Relaxed structures: WTi5C4Si2

One point defect at a time was put into WTi5C4Si2: Si vacancy (next to 3 Ti and 3 W); Ti vacancy (site 3 of 5); Ti vacancy (site 5 of 5). The perfect cell has 48 atoms. Its lattice was held, and the atoms relaxed.

WTi5C4Si2 (P3m1), relaxed in PBEsol:
{"group": "P3m1", "cell": {"a": 3.046, "c": 17.453}, "sites": [["C", "1a", 0, 0, 0.0714], ["C", "1a", 0, 0, 0.4288], ["C", "1c", "2/3", "1/3", 0.5738], ["C", "1c", "2/3", "1/3", 0.927], ["Si", "1b", "1/3", "2/3", 0.2501], ["Si", "1b", "1/3", "2/3", 0.7509], ["Ti", "1a", 0, 0, 0.6375], ["Ti", "1b", "1/3", "2/3", 0.5017], ["Ti", "1b", "1/3", "2/3", 0.9979], ["Ti", "1c", "2/3", "1/3", 0.1348], ["Ti", "1c", "2/3", "1/3", 0.3656], ["W", "1a", 0, 0, 0.8606]]}

A neutral Si vacancy (next to 3 Ti and 3 W) in WTi5C4Si2 (P3m1), 48-atom cell, relaxed in r2SCAN:
{"group": "P3m1", "cell": {"a": 6.141, "c": 17.53}, "sites": [["C", "1b", "1/3", "2/3", 0.5708], ["C", "1b", "1/3", "2/3", 0.9289], ["C", "1c", "2/3", "1/3", 0.0736], ["C", "1c", "2/3", "1/3", 0.4249], ["C", "3d", 0.1667, 0.3333, 0.4235], ["C", "3d", 0.1674, 0.3349, 0.0751], ["C", "3d", 0.3331, 0.1666, 0.929], ["C", "3d", 0.3332, 0.1666, 0.5705], ["Si", "1a", 0, 0, 0.7501], ["Si", "3d", 0.0003, 0.5001, 0.75], ["Si", "3d", 0.5094, 0.0188, 0.2492], ["Ti", "1a", 0, 0, 0.0038], ["Ti", "1a", 0, 0, 0.4971], ["Ti", "1b", "1/3", "2/3", 0.359], ["Ti", "1c", "2/3", "1/3", 0.6338], ["Ti", "1c", "2/3", "1/3", 0.8658], ["Ti", "3d", 0.0005, 0.5003, 0.0034], ["Ti", "3d", 0.0013, 0.5007, 0.4978], ["Ti", "3d", 0.1666, 0.3331, 0.6337], ["Ti", "3d", 0.1667, 0.3334, 0.866], ["Ti", "3d", 0.337, 0.1685, 0.3623], ["W", "1b", "1/3", "2/3", 0.1438], ["W", "3d", 0.3387, 0.1693, 0.1393]]}

A neutral Si vacancy (next to 3 Ti and 3 W) in WTi5C4Si2 (P3m1), 48-atom cell, relaxed in PBEsol:
{"group": "P3m1", "cell": {"a": 6.093, "c": 17.453}, "sites": [["C", "1b", "1/3", "2/3", 0.5706], ["C", "1b", "1/3", "2/3", 0.929], ["C", "1c", "2/3", "1/3", 0.0734], ["C", "1c", "2/3", "1/3", 0.4252], ["C", "3d", 0.1667, 0.3333, 0.4244], ["C", "3d", 0.1672, 0.3344, 0.0743], ["C", "3d", 0.3333, 0.1666, 0.5703], ["C", "3d", 0.3333, 0.1667, 0.9291], ["Si", "1a", 0, 0, 0.75], ["Si", "3d", 0.0003, 0.5002, 0.7499], ["Si", "3d", 0.508, 0.0159, 0.25], ["Ti", "1a", 0, 0, 0.0034], ["Ti", "1a", 0, 0, 0.4974], ["Ti", "1b", "1/3", "2/3", 0.3602], ["Ti", "1c", "2/3", "1/3", 0.6336], ["Ti", "1c", "2/3", "1/3", 0.8658], ["Ti", "3d", 0.0004, 0.5002, 0.003], ["Ti", "3d", 0.001, 0.5005, 0.4979], ["Ti", "3d", 0.1666, 0.3331, 0.6335], ["Ti", "3d", 0.1667, 0.3334, 0.8659], ["Ti", "3d", 0.3356, 0.1678, 0.3626], ["W", "1b", "1/3", "2/3", 0.1424], ["W", "3d", 0.3375, 0.1687, 0.139]]}

A neutral Ti vacancy (site 3 of 5) in WTi5C4Si2 (P3m1), 48-atom cell, relaxed in r2SCAN:
{"group": "P3m1", "cell": {"a": 6.141, "c": 17.53}, "sites": [["C", "1a", 0, 0, 0.0736], ["C", "1a", 0, 0, 0.4277], ["C", "1c", "2/3", "1/3", 0.5732], ["C", "1c", "2/3", "1/3", 0.9283], ["C", "3d", 0.0001, 0.5001, 0.0735], ["C", "3d", 0.1676, 0.3351, 0.9284], ["C", "3d", 0.1721, 0.3441, 0.5703], ["C", "3d", 0.5005, 0.0009, 0.4255], ["Si", "1b", "1/3", "2/3", 0.2489], ["Si", "1b", "1/3", "2/3", 0.7495], ["Si", "3d", 0.3075, 0.1537, 0.7486], ["Si", "3d", 0.3339, 0.167, 0.2489], ["Ti", "1a", 0, 0, 0.8671], ["Ti", "1b", "1/3", "2/3", 0.0022], ["Ti", "1b", "1/3", "2/3", 0.4987], ["Ti", "1c", "2/3", "1/3", 0.3634], ["Ti", "3d", 0.0037, 0.5018, 0.6331], ["Ti", "3d", 0.1665, 0.3331, 0.362], ["Ti", "3d", 0.3267, 0.1633, 0.5009], ["Ti", "3d", 0.3343, 0.1672, 0.0025], ["Ti", "3d", 0.5006, 0.0012, 0.8644], ["W", "1c", "2/3", "1/3", 0.1397], ["W", "3d", 0.1667, 0.3333, 0.1398]]}

A neutral Ti vacancy (site 3 of 5) in WTi5C4Si2 (P3m1), 48-atom cell, relaxed in PBEsol:
{"group": "P3m1", "cell": {"a": 6.093, "c": 17.453}, "sites": [["C", "1a", 0, 0, 0.0727], ["C", "1a", 0, 0, 0.4282], ["C", "1c", "2/3", "1/3", 0.5727], ["C", "1c", "2/3", "1/3", 0.9282], ["C", "3d", 0.0002, 0.5001, 0.0727], ["C", "3d", 0.1675, 0.335, 0.9282], ["C", "3d", 0.1708, 0.3417, 0.5709], ["C", "3d", 0.5002, 0.0005, 0.4265], ["Si", "1b", "1/3", "2/3", 0.2496], ["Si", "1b", "1/3", "2/3", 0.7491], ["Si", "3d", 0.3102, 0.1551, 0.7481], ["Si", "3d", 0.3341, 0.1671, 0.2497], ["Ti", "1a", 0, 0, 0.8665], ["Ti", "1b", "1/3", "2/3", 0.0017], ["Ti", "1b", "1/3", "2/3", 0.4992], ["Ti", "1c", "2/3", "1/3", 0.364], ["Ti", "3d", 0.003, 0.5015, 0.6333], ["Ti", "3d", 0.1665, 0.3331, 0.3628], ["Ti", "3d", 0.3274, 0.1637, 0.501], ["Ti", "3d", 0.3342, 0.1671, 0.0018], ["Ti", "3d", 0.5005, 0.0011, 0.8642], ["W", "1c", "2/3", "1/3", 0.1391], ["W", "3d", 0.1667, 0.3334, 0.1392]]}

A neutral Ti vacancy (site 5 of 5) in WTi5C4Si2 (P3m1), 48-atom cell, relaxed in r2SCAN:
{"group": "P3m1", "cell": {"a": 6.141, "c": 17.53}, "sites": [["C", "1b", "1/3", "2/3", 0.5706], ["C", "1b", "1/3", "2/3", 0.9317], ["C", "1c", "2/3", "1/3", 0.0725], ["C", "1c", "2/3", "1/3", 0.4259], ["C", "3d", 0.1665, 0.3331, 0.0742], ["C", "3d", 0.167, 0.334, 0.4256], ["C", "3d", 0.3346, 0.1673, 0.5719], ["C", "3d", 0.3459, 0.1729, 0.9244], ["Si", "1a", 0, 0, 0.2483], ["Si", "1a", 0, 0, 0.7504], ["Si", "3d", 0.0209, 0.5105, 0.7501], ["Si", "3d", 0.5036, 0.0071, 0.2481], ["Ti", "1a", 0, 0, 0.4978], ["Ti", "1b", "1/3", "2/3", 0.3605], ["Ti", "1c", "2/3", "1/3", 0.6366], ["Ti", "1c", "2/3", "1/3", 0.8622], ["Ti", "3d", 0.0006, 0.5003, 0.0032], ["Ti", "3d", 0.1638, 0.3276, 0.8704], ["Ti", "3d", 0.1668, 0.3335, 0.6338], ["Ti", "3d", 0.3335, 0.1668, 0.3621], ["Ti", "3d", 0.5001, 0.0002, 0.498], ["W", "1b", "1/3", "2/3", 0.1454], ["W", "3d", 0.3284, 0.1642, 0.1369]]}

A neutral Ti vacancy (site 5 of 5) in WTi5C4Si2 (P3m1), 48-atom cell, relaxed in PBEsol:
{"group": "P3m1", "cell": {"a": 6.093, "c": 17.453}, "sites": [["C", "1b", "1/3", "2/3", 0.5707], ["C", "1b", "1/3", "2/3", 0.9313], ["C", "1c", "2/3", "1/3", 0.0718], ["C", "1c", "2/3", "1/3", 0.4264], ["C", "3d", 0.1653, 0.3306, 0.0726], ["C", "3d", 0.1669, 0.3338, 0.4262], ["C", "3d", 0.3344, 0.1672, 0.5717], ["C", "3d", 0.3442, 0.1721, 0.9252], ["Si", "1a", 0, 0, 0.249], ["Si", "1a", 0, 0, 0.7504], ["Si", "3d", 0.0149, 0.5075, 0.7503], ["Si", "3d", 0.5021, 0.0042, 0.2486], ["Ti", "1a", 0, 0, 0.4983], ["Ti", "1b", "1/3", "2/3", 0.3616], ["Ti", "1c", "2/3", "1/3", 0.636], ["Ti", "1c", "2/3", "1/3", 0.863], ["Ti", "3d", 0.0006, 0.5003, 0.0026], ["Ti", "3d", 0.1639, 0.3279, 0.87], ["Ti", "3d", 0.1667, 0.3335, 0.6339], ["Ti", "3d", 0.3335, 0.1667, 0.3627], ["Ti", "3d", 0.5001, 0.0001, 0.4984], ["W", "1b", "1/3", "2/3", 0.1434], ["W", "3d", 0.3286, 0.1643, 0.1363]]}
